Tetragonal Sc2Ag5 from first principles

This crystal was modelled from Ti2Ag5 (I4/mmm) by replacing Ti by Sc.

The geometry is from PBEsol (VASP, 500 eV cutoff) under symmetry constraints. Values from the machine-learned potential MACE-MPA-0 follow a separate relaxation.

Computing times, on virtual CPUs of a shared Intel Xeon server
Method | k-points | One run
PBEsol (VASP) | 13×13×13 | 2.5 min on 4 CPUs
MACE-MPA-0 | n/a | under 1 s on 1 CPU
One run is the wall time to compute the 7-atom cell from scratch, at fixed geometry with those k-points, plus any analysis of its bands, orbitals and charges, which differs between methods.

The cell's proportions changed by 62% as it relaxed. Optical values are for the mean permittivity over polarisations, from direct transitions, broadened by 0.1 eV or more, and lack excitons, local fields and phonons. They have a k-mesh of their own (20×20×20), which can leave them a few per cent off. Free electrons have Gaussian fillings of 0.2 eV here, and an assumed damping of 0.1 eV. In tests on known metals, the reflectance of orange or red light was typically 5 points off, but up to 30 in coloured ones such as copper and gold. In tests on known crystals, the index and extinction at 193 nm were typically 0.1 off, and at times 0.6. The density of states is a broadened average over interpolated bands, and can be 20% or more from the value at the Fermi level itself.

Property | PBEsol | MACE-MPA-0
Formation energy (eV/atom) | −0.071 | −0.088
Volume per atom (Å³) | 18.38 | 19.68
Reflectance at 589 nm (%) | 64.1 | n/a
Refractive index at 589 nm | 2.05 | n/a
Extinction coefficient at 193 nm | 1.56 | n/a
Bulk modulus (GPa) | n/a | 68
Density of states at E_F (states/eV per atom) | 1.01 | n/a

It has no band gap in PBEsol, and the states at the Fermi level are mainly Sc d.

At 0 K, MACE-MPA-0 finds a vibration that is very soft or unstable.

The crystal is tetragonal (I4/mmm). Its primitive cell in POSCAR format:
Sc2Ag5
1.0
0 0 3.4778
-3.4778 0 0
1.7389 -10.6375 1.7389
Sc Ag
2 5
Direct
0.2958 0.7042 0.4084
0.7042 0.2958 0.5916
0 0 0
0.1343 0.8657 0.7313
0.8657 0.1343 0.2687
0.4336 0.5664 0.1328
0.5664 0.4336 0.8672